Pt3Pb2TeS (R3m)

The starting structure is that of Ni3Pb2SeS (R3m), with Ni replaced by Pt and Se replaced by Te.

How was it computed?
We optimised the atoms and lattice with plane-wave PBE in VASP, keeping the symmetry. For comparison we relaxed it with the machine-learned potential PET-OMAD-S.

Computing times, on virtual CPUs of a shared server
Method | k-points | One run
PBE (VASP) | 7×7×7 | 2.1 min on 1 CPU
PET-OMAD-S | n/a | under 1 s on 1 CPU
One run is the wall time to compute the 7-atom cell from scratch, at fixed geometry with those k-points, plus any analysis of its bands, orbitals and charges, which differs between methods.

A machine-learned potential finds that this structure, once disturbed, distorts and gains at least 11 meV per atom. The density of states is a broadened average over interpolated bands, and can be 20% or more from the value at the Fermi level itself. The orbitals' densities at the program's own Fermi level add up to more than the PBE density of states. Two such values in three are over 10% too low, and some by half. The formation energy's elemental references include the S8 molecule. The k-mesh alone can make changes of about 3% in the density of states, so its trend here is hardly resolved.

Where are the atoms?
The crystal is trigonal (R3m). Its primitive cell in POSCAR format:
Pt3Pb2TeS
1.0
4.8381 3.1548 -1.8215
4.8381 0 3.6429
4.8381 -3.1548 -1.8215
S Te Pt Pb
1 1 3 2
Direct
0.2803 0.2803 0.2803
0.7181 0.7181 0.7181
0.0146 0.4872 0.0146
0.4872 0.0146 0.0146
0.0146 0.0146 0.4872
0.9937 0.9937 0.9937
0.4914 0.4914 0.4914

What does the calculation predict?
Formation energy (eV/atom): PBE gives −0.282, PET-OMAD-S gives −0.243
Volume per atom (Å³): PBE gives 23.83, PET-OMAD-S gives 21.90
Bulk modulus (GPa): PET-OMAD-S gives 62
Density of states at E_F (states/eV per atom): PBE gives 0.27

It has no band gap in PBE.

What is known of its stability?
At 0 K, PET-OMAD-S finds no imaginary vibration in a supercell of 56 atoms.